Relaxed structures: Pb2BiTaS6

In Pb2BiTaS6, every Bi atom was replaced by Sc, As, Y or Sb. Each began in the structure of Pb2BiTaS6, and the atoms and the lattice relaxed within its symmetry.

Pb2YTaS6 (C2/m), held on the lattice of Pb2BiTaS6, relaxed in PBE (VASP):
{"group": "C2/m", "cell": {"a": 12.057, "b": 7.108, "c": 7.218, "beta": 124.45}, "sites": [["Pb", "4i", 0.2498, 0, 0.6976], ["S", "4i", 0.2299, 0.5, 0.8342], ["S", "8j", 0.0636, 0.2565, 0.3285], ["Ta", "2d", 0, 0.5, 0.5], ["Y", "2a", 0, 0, 0]]}
